Relaxed structures: CoIrF6

In CoIrF6 at 3 GPa, every Ir atom was replaced by Zr, Ru or Pt. Each began in the structure of CoIrF6, and the atoms and the lattice relaxed at 3 GPa within its symmetry.

CoIrF6 (R-3), at 3 GPa, spin-polarized, relaxed in r2SCAN (our DFT code):
{"group": "R-3", "cell": {"a": 4.849, "c": 13.587}, "sites": [["Co", "3a", 0, 0, 0], ["F", "18f", 0.0042, 0.3421, 0.2507], ["Ir", "3b", 0, 0, 0.5]]}

CoIrF6 (R-3), at 3 GPa, spin-polarized, relaxed in PBEsol (our DFT code):
{"group": "R-3", "cell": {"a": 4.844, "c": 13.556}, "sites": [["Co", "3a", 0, 0, 0], ["F", "18f", 0.0005, 0.6568, 0.2504], ["Ir", "3b", 0, 0, 0.5]]}

CoIrF6 (R-3), at 3 GPa, spin-polarized, relaxed in r2SCAN+rVV10 (our DFT code):
{"group": "R-3", "cell": {"a": 4.797, "c": 13.539}, "sites": [["Co", "3a", 0, 0, 0], ["F", "18f", 0.001, 0.3311, 0.4159], ["Ir", "3b", 0, 0, 0.5]]}

CoIrF6 (R-3), at 3 GPa, spin-polarized, relaxed in HISS (our DFT code):
{"group": "R-3", "cell": {"a": 4.947, "c": 13.695}, "sites": [["Co", "3a", 0, 0, 0], ["F", "18f", 0.0121, 0.3206, 0.5821], ["Ir", "3b", 0, 0, 0.5]]}

CoIrF6 (R-3), at 3 GPa, spin-polarized, relaxed in HSE06 (our DFT code):
{"group": "R-3", "cell": {"a": 4.962, "c": 13.679}, "sites": [["Co", "3a", 0, 0, 0], ["F", "18f", 0.0106, 0.6901, 0.5825], ["Ir", "3b", 0, 0, 0.5]]}

CoIrF6 (R-3), at 3 GPa, spin-polarized, relaxed in vdW-DF-cx (SIESTA):
{"group": "R-3", "cell": {"a": 4.793, "c": 13.405}, "sites": [["Co", "3a", 0, 0, 0], ["F", "18f", 0.0011, 0.6741, 0.2505], ["Ir", "3b", 0, 0, 0.5]]}

CoZrF6 (R-3), at 3 GPa, spin-polarized, relaxed in r2SCAN (our DFT code) (doubtful: two programs disagree under PBEsol):
{"group": "R-3", "cell": {"a": 5.004, "c": 14.089}, "sites": [["Co", "3a", 0, 0, 0], ["F", "18f", 0.0004, 0.6522, 0.75], ["Zr", "3b", 0, 0, 0.5]]}

CoZrF6 (R-3), at 3 GPa, spin-polarized, relaxed in PBEsol (our DFT code) (doubtful: two programs disagree under PBEsol):
{"group": "R-3", "cell": {"a": 5.037, "c": 14.006}, "sites": [["Co", "3a", 0, 0, 0], ["F", "18f", 0.0011, 0.6459, 0.7499], ["Zr", "3b", 0, 0, 0.5]]}

CoZrF6 (R-3), at 3 GPa, spin-polarized, relaxed in r2SCAN+rVV10 (our DFT code):
{"group": "R-3", "cell": {"a": 4.935, "c": 14.074}, "sites": [["Co", "3a", 0, 0, 0], ["F", "18f", 0.0009, 0.6605, 0.7499], ["Zr", "3b", 0, 0, 0.5]]}

CoZrF6 (R-3), at 3 GPa, spin-polarized, relaxed in HISS (our DFT code):
{"group": "R-3", "cell": {"a": 5.137, "c": 14.058}, "sites": [["Co", "3a", 0, 0, 0], ["F", "18f", 0.0013, 0.6335, 0.2495], ["Zr", "3b", 0, 0, 0.5]]}

CoZrF6 (R-3), at 3 GPa, spin-polarized, relaxed in HSE06 (our DFT code):
{"group": "R-3", "cell": {"a": 5.153, "c": 14.054}, "sites": [["Co", "3a", 0, 0, 0], ["F", "18f", 0.0017, 0.6336, 0.2496], ["Zr", "3b", 0, 0, 0.5]]}

CoRuF6 (R-3), at 3 GPa, spin-polarized, relaxed in r2SCAN (our DFT code):
{"group": "R-3", "cell": {"a": 4.846, "c": 13.633}, "sites": [["Co", "3a", 0, 0, 0], ["F", "18f", 0.0066, 0.6594, 0.2495], ["Ru", "3b", 0, 0, 0.5]]}

CoRuF6 (R-3), at 3 GPa, spin-polarized, relaxed in PBEsol (our DFT code):
{"group": "R-3", "cell": {"a": 4.862, "c": 13.531}, "sites": [["Co", "3a", 0, 0, 0], ["F", "18f", 0.0029, 0.6507, 0.2496], ["Ru", "3b", 0, 0, 0.5]]}

CoRuF6 (R-3), at 3 GPa, spin-polarized, relaxed in r2SCAN+rVV10 (our DFT code):
{"group": "R-3", "cell": {"a": 4.793, "c": 13.601}, "sites": [["Co", "3a", 0, 0, 0], ["F", "18f", 0.0011, 0.674, 0.583], ["Ru", "3b", 0, 0, 0.5]]}

CoPtF6 (R-3), at 3 GPa, spin-polarized, relaxed in r2SCAN (our DFT code):
{"group": "R-3", "cell": {"a": 4.851, "c": 13.617}, "sites": [["Co", "3a", 0, 0, 0], ["F", "18f", 0.0026, 0.6724, 0.5825], ["Pt", "3b", 0, 0, 0.5]]}

CoPtF6 (R-3), at 3 GPa, spin-polarized, relaxed in PBEsol (our DFT code):
{"group": "R-3", "cell": {"a": 4.858, "c": 13.582}, "sites": [["Co", "3a", 0, 0, 0], ["F", "18f", 0.0023, 0.3431, 0.7503], ["Pt", "3b", 0, 0, 0.5]]}

CoPtF6 (R-3), at 3 GPa, spin-polarized, relaxed in r2SCAN+rVV10 (our DFT code):
{"group": "R-3", "cell": {"a": 4.803, "c": 13.568}, "sites": [["Co", "3a", 0, 0, 0], ["F", "18f", 0.0003, 0.3363, 0.9159], ["Pt", "3b", 0, 0, 0.5]]}

CoPtF6 (R-3), at 3 GPa, spin-polarized, relaxed in HISS (our DFT code):
{"group": "R-3", "cell": {"a": 4.93, "c": 13.642}, "sites": [["Co", "3a", 0, 0, 0], ["F", "18f", 0.0105, 0.6884, 0.5813], ["Pt", "3b", 0, 0, 0.5]]}

CoPtF6 (R-3), at 3 GPa, spin-polarized, relaxed in HSE06 (our DFT code):
{"group": "R-3", "cell": {"a": 4.944, "c": 13.642}, "sites": [["Co", "3a", 0, 0, 0], ["F", "18f", 0.0092, 0.323, 0.5816], ["Pt", "3b", 0, 0, 0.5]]}

CoPtF6 (R-3), at 3 GPa, spin-polarized, relaxed in vdW-DF-cx (SIESTA):
{"group": "R-3", "cell": {"a": 4.806, "c": 13.481}, "sites": [["Co", "3a", 0, 0, 0], ["F", "18f", 0.0021, 0.3265, 0.75], ["Pt", "3b", 0, 0, 0.5]]}
